Relaxed structures: HfWO4

Biaxial strain was applied to HfWO4 in the (001) plane. Positive strain is tensile. Indices refer to the conventional cell of the ordered crystal (Cmmm). On the tetragonal axes of the simpler crystal in which Hf and W aren't told apart, (001) is of the type {001}. The atoms and the rest of the lattice relaxed, so that the only stress is the imposed one.

HfWO4 (Cmmm), relaxed in BLYP (VASP):
{"group": "Cmmm", "cell": {"a": 6.863, "b": 7.022, "c": 3.116}, "sites": [["Hf", "2a", 0, 0, 0], ["O", "4h", 0.2025, 0, 0.5], ["O", "4i", 0, 0.3025, 0], ["W", "2c", 0, 0.5, 0.5]]}

HfWO4 (Cmmm), -0.5% biaxial strain in the (001) plane, relaxed in r2SCAN (our DFT code):
{"group": "Cmmm", "cell": {"a": 6.733, "b": 6.893, "c": 3.077}, "sites": [["Hf", "2a", 0, 0, 0], ["O", "4h", 0.2041, 0, 0.5], ["O", "4i", 0, 0.303, 0], ["W", "2c", 0, 0.5, 0.5]]}

HfWO4 (Cmmm), -0.5% biaxial strain in the (001) plane, relaxed in PBE (our DFT code):
{"group": "Cmmm", "cell": {"a": 6.793, "b": 6.966, "c": 3.085}, "sites": [["Hf", "2a", 0, 0, 0], ["O", "4h", 0.2044, 0, 0.5], ["O", "4i", 0, 0.3028, 0], ["W", "2c", 0, 0.5, 0.5]]}

HfWO4 (Cmmm), -0.5% biaxial strain in the (001) plane, relaxed in BLYP (VASP):
{"group": "Cmmm", "cell": {"a": 6.828, "b": 6.987, "c": 3.132}, "sites": [["Hf", "2a", 0, 0, 0], ["O", "4h", 0.202, 0, 0.5], ["O", "4i", 0, 0.3032, 0], ["W", "2c", 0, 0.5, 0.5]]}

HfWO4 (Cmmm), -1% biaxial strain in the (001) plane, relaxed in r2SCAN (our DFT code):
{"group": "Cmmm", "cell": {"a": 6.699, "b": 6.858, "c": 3.096}, "sites": [["Hf", "2a", 0, 0, 0], ["O", "4h", 0.2035, 0, 0.5], ["O", "4i", 0, 0.3039, 0], ["W", "2c", 0, 0.5, 0.5]]}

HfWO4 (Cmmm), -1% biaxial strain in the (001) plane, relaxed in PBE (our DFT code):
{"group": "Cmmm", "cell": {"a": 6.759, "b": 6.931, "c": 3.104}, "sites": [["Hf", "2a", 0, 0, 0], ["O", "4h", 0.2038, 0, 0.5], ["O", "4i", 0, 0.3037, 0], ["W", "2c", 0, 0.5, 0.5]]}

HfWO4 (Cmmm), -1% biaxial strain in the (001) plane, relaxed in BLYP (VASP):
{"group": "Cmmm", "cell": {"a": 6.794, "b": 6.952, "c": 3.148}, "sites": [["Hf", "2a", 0, 0, 0], ["O", "4h", 0.2015, 0, 0.5], ["O", "4i", 0, 0.3039, 0], ["W", "2c", 0, 0.5, 0.5]]}

HfWO4 (Cmmm), -1.5% biaxial strain in the (001) plane, relaxed in r2SCAN (our DFT code):
{"group": "Cmmm", "cell": {"a": 6.665, "b": 6.823, "c": 3.114}, "sites": [["Hf", "2a", 0, 0, 0], ["O", "4h", 0.2029, 0, 0.5], ["O", "4i", 0, 0.3047, 0], ["W", "2c", 0, 0.5, 0.5]]}

HfWO4 (Cmmm), -1.5% biaxial strain in the (001) plane, relaxed in PBE (our DFT code):
{"group": "Cmmm", "cell": {"a": 6.725, "b": 6.896, "c": 3.122}, "sites": [["Hf", "2a", 0, 0, 0], ["O", "4h", 0.2031, 0, 0.5], ["O", "4i", 0, 0.3046, 0], ["W", "2c", 0, 0.5, 0.5]]}

HfWO4 (Cmmm), -1.5% biaxial strain in the (001) plane, relaxed in BLYP (VASP):
{"group": "Cmmm", "cell": {"a": 6.76, "b": 6.917, "c": 3.165}, "sites": [["Hf", "2a", 0, 0, 0], ["O", "4h", 0.201, 0, 0.5], ["O", "4i", 0, 0.3045, 0], ["W", "2c", 0, 0.5, 0.5]]}

HfWO4 (Cmmm), -1.5% biaxial strain in the (001) plane, other dimensions held, relaxed in r2SCAN (our DFT code):
{"group": "Cmmm", "cell": {"a": 6.665, "b": 6.823, "c": 3.059}, "sites": [["Hf", "2a", 0, 0, 0], ["O", "4h", 0.2043, 0, 0.5], ["O", "4i", 0, 0.3025, 0], ["W", "2c", 0, 0.5, 0.5]]}

HfWO4 (Cmmm), -1.5% biaxial strain in the (001) plane, other dimensions held, relaxed in PBE (our DFT code):
{"group": "Cmmm", "cell": {"a": 6.725, "b": 6.896, "c": 3.067}, "sites": [["Hf", "2a", 0, 0, 0], ["O", "4h", 0.2047, 0, 0.5], ["O", "4i", 0, 0.3022, 0], ["W", "2c", 0, 0.5, 0.5]]}

HfWO4 (Cmmm), -1.5% biaxial strain in the (001) plane, other dimensions held, relaxed in BLYP (VASP):
{"group": "Cmmm", "cell": {"a": 6.76, "b": 6.917, "c": 3.116}, "sites": [["Hf", "2a", 0, 0, 0], ["O", "4h", 0.2022, 0, 0.5], ["O", "4i", 0, 0.3027, 0], ["W", "2c", 0, 0.5, 0.5]]}
